Relaxed structures: N2O5

Hydrostatic pressure was applied to N2O5. The atoms and the lattice relaxed at each pressure.

N2O5 (P63/mmc), unstable to distortion according to a learned potential, relaxed in r2SCAN+D4 (VASP):
{"group": "P6_3/mmc", "cell": {"a": 5.38, "c": 6.331}, "sites": [["N", "2b", 0, 0, 0.25], ["N", "2c", "1/3", "2/3", 0.25], ["O", "4f", "1/3", "2/3", 0.071], ["O", "6h", 0.1354, 0.2707, 0.75]]}

N2O5 (P63/mmc), at 0.5 GPa, relaxed in HSE06+D3 (VASP):
{"group": "P6_3/mmc", "cell": {"a": 5.428, "c": 6.43}, "sites": [["N", "2b", 0, 0, 0.25], ["N", "2c", "1/3", "2/3", 0.25], ["O", "4f", "1/3", "2/3", 0.0754], ["O", "6h", 0.1329, 0.2659, 0.75]]}

N2O5 (P63/mmc), at 0.5 GPa, relaxed in rev-vdW-DF2 (VASP):
{"group": "P6_3/mmc", "cell": {"a": 5.403, "c": 6.299}, "sites": [["N", "2b", 0, 0, 0.25], ["N", "2c", "1/3", "2/3", 0.25], ["O", "4f", "1/3", "2/3", 0.0687], ["O", "6h", 0.1357, 0.2715, 0.75]]}

N2O5 (P63/mmc), at 0.5 GPa, relaxed in r2SCAN+D3(BJ) (VASP):
{"group": "P6_3/mmc", "cell": {"a": 5.356, "c": 6.272}, "sites": [["N", "2b", 0, 0, 0.25], ["N", "2c", "1/3", "2/3", 0.25], ["O", "4f", "1/3", "2/3", 0.0694], ["O", "6h", 0.1359, 0.2719, 0.75]]}

N2O5 (P63/mmc), at 0.5 GPa, relaxed in r2SCAN+D4 (VASP):
{"group": "P6_3/mmc", "cell": {"a": 5.358, "c": 6.274}, "sites": [["N", "2b", 0, 0, 0.25], ["N", "2c", "1/3", "2/3", 0.25], ["O", "4f", "1/3", "2/3", 0.0694], ["O", "6h", 0.1359, 0.2718, 0.75]]}

N2O5 (P63/mmc), at 1 GPa, relaxed in HSE06+D3 (VASP):
{"group": "P6_3/mmc", "cell": {"a": 5.403, "c": 6.36}, "sites": [["N", "2b", 0, 0, 0.25], ["N", "2c", "1/3", "2/3", 0.25], ["O", "4f", "1/3", "2/3", 0.0735], ["O", "6h", 0.1335, 0.267, 0.75]]}

N2O5 (P63/mmc), at 1 GPa, relaxed in rev-vdW-DF2 (VASP):
{"group": "P6_3/mmc", "cell": {"a": 5.379, "c": 6.248}, "sites": [["N", "2b", 0, 0, 0.25], ["N", "2c", "1/3", "2/3", 0.25], ["O", "4f", "1/3", "2/3", 0.0673], ["O", "6h", 0.1363, 0.2726, 0.75]]}

N2O5 (P63/mmc), at 1 GPa, relaxed in r2SCAN+D3(BJ) (VASP):
{"group": "P6_3/mmc", "cell": {"a": 5.336, "c": 6.22}, "sites": [["N", "2b", 0, 0, 0.25], ["N", "2c", "1/3", "2/3", 0.25], ["O", "4f", "1/3", "2/3", 0.0679], ["O", "6h", 0.1364, 0.2728, 0.75]]}

N2O5 (P63/mmc), at 1 GPa, relaxed in r2SCAN+D4 (VASP):
{"group": "P6_3/mmc", "cell": {"a": 5.337, "c": 6.227}, "sites": [["N", "2b", 0, 0, 0.25], ["N", "2c", "1/3", "2/3", 0.25], ["O", "4f", "1/3", "2/3", 0.0681], ["O", "6h", 0.1364, 0.2728, 0.75]]}

N2O5 (P63/mmc), at 2 GPa, relaxed in HSE06+D3 (VASP):
{"group": "P6_3/mmc", "cell": {"a": 5.358, "c": 6.253}, "sites": [["N", "2b", 0, 0, 0.25], ["N", "2c", "1/3", "2/3", 0.25], ["O", "4f", "1/3", "2/3", 0.0705], ["O", "6h", 0.1346, 0.2691, 0.75]]}

N2O5 (P63/mmc), at 2 GPa, relaxed in rev-vdW-DF2 (VASP):
{"group": "P6_3/mmc", "cell": {"a": 5.338, "c": 6.158}, "sites": [["N", "2b", 0, 0, 0.25], ["N", "2c", "1/3", "2/3", 0.25], ["O", "4f", "1/3", "2/3", 0.0647], ["O", "6h", 0.1373, 0.2745, 0.75]]}

N2O5 (P63/mmc), at 2 GPa, relaxed in r2SCAN+D3(BJ) (VASP):
{"group": "P6_3/mmc", "cell": {"a": 5.298, "c": 6.14}, "sites": [["N", "2b", 0, 0, 0.25], ["N", "2c", "1/3", "2/3", 0.25], ["O", "4f", "1/3", "2/3", 0.0655], ["O", "6h", 0.1373, 0.2746, 0.75]]}

N2O5 (P63/mmc), at 2 GPa, relaxed in r2SCAN+D4 (VASP):
{"group": "P6_3/mmc", "cell": {"a": 5.299, "c": 6.146}, "sites": [["N", "2b", 0, 0, 0.25], ["N", "2c", "1/3", "2/3", 0.25], ["O", "4f", "1/3", "2/3", 0.0657], ["O", "6h", 0.1373, 0.2746, 0.75]]}
